Hf2MoVN2 (Pm)

This crystal was modelled from Hf2TiVN2 (Pm; itself made from Ti2N by substitution) by replacing Ti by Mo.

Method
Structure relaxed by r2SCAN in our DFT code. Relaxed separately: PBEsol (our DFT code).

Computing times, on virtual CPUs of a shared AMD EPYC server
Method | k-points | One run
r2SCAN (our DFT code) | 8×13×8 | 2.6 min on 1 CPU
PBEsol (our DFT code) | 8×13×8 | 1.8 min on 1 CPU
rMS-RPBEl (VASP) | 8×13×8 | not given
revTPSS (VASP) | 8×13×8 | not given
HSE06 (our DFT code) | 7×11×7 | 78 s on 6 CPUs
PBEsol+DMFT (w2dynamics) | 12×8×6 | not given
One run is the wall time to compute the 6-atom cell from scratch, at fixed geometry with those k-points, plus any analysis of its bands, orbitals and charges, which differs between methods. DMFT's k-points and times are for primitive cells, which can have fewer atoms, and one run covers its bands and all the iterations of its loop.

The plasma energy is the unscreened one, from the bands' slopes on the Fermi surface, which was sampled on a fine grid of its own, and not on the k-mesh. It is not the plasmon's energy, which is shifted by transitions between bands. Among metals that have been measured, Drude fits to optical data mostly come within 10% of such values for simple and noble metals. They are up to about 40% lower for transition metals and their compounds, and lower still for strongly correlated ones. The mean over directions is a root mean square. Spin-orbit coupling can matter with Hf: in tests on metals with 5d elements, it lowered the plasma energy by 5% typically and 17% at most. The resistivity is only the part that phonons cause in a perfect, ordered crystal, by the Boltzmann equation with harmonic phonons and no thermal expansion. In tests, half of 74 compounds measured 1.1 to 2 times r2SCAN's value, or 1.2 to 2.1 times PBEsol's, in part from their defects. A quarter measured more, carbides often several times as much, and a few about a third less than was computed. Spin-orbit coupling is left out, and can matter with Hf: in tests with Ta, W, Re, Ir and Pt, leaving it out put the resistivity 4 to 36% low. The mean over directions is the inverse of the mean conductivity, and is near a polycrystal's value.

Structure
data_Hf2MoVN2
_symmetry_space_group_name_H-M 'Pm'
_symmetry_Int_Tables_number 6
_cell_length_a 4.872
_cell_length_b 3.034
_cell_length_c 5.317
_cell_angle_alpha 90
_cell_angle_beta 91.76
_cell_angle_gamma 90
loop_
_atom_site_label
_atom_site_fract_x
_atom_site_fract_y
_atom_site_fract_z
N1 0.4915 0.5 0.4793
N2 0.014 0 0.0185
Mo1 0.7553 0 0.3375
V1 0.2536 0.5 0.1609
Hf1 0.7449 0.5 0.8463
Hf2 0.2406 0 0.6575

Stability
At 0 K, r2SCAN finds no imaginary vibration in a supercell of 96 atoms.

Properties
Property | r2SCAN | PBEsol
Formation energy (eV/atom) | −0.999 | −1.028
Volume per atom (Å³) | 13.10 | 12.85
Resistivity from phonons at 300 K (mean over directions), in μΩ cm | 45.4 | 42.0
Drude plasma energy (mean over directions), in eV | 3.45 | 3.43

It has no band gap in r2SCAN, and the states at the Fermi level are mainly V d, Hf d and Mo d. It has none in HSE06 either. Dynamical mean-field theory (PBEsol+DMFT in w2dynamics; U = 3.7 eV and J = 0.53 eV on Mo d; U = 5.8 eV and J = 0.64 eV on V d; a static U of 6 eV on N p) describes the paramagnet at 600 K. Such results depend on U and J, and some true Mott insulators stay metals. The paramagnet is a Fermi liquid. It has a mass enhancement of 1.2 and no large unscreened d moment.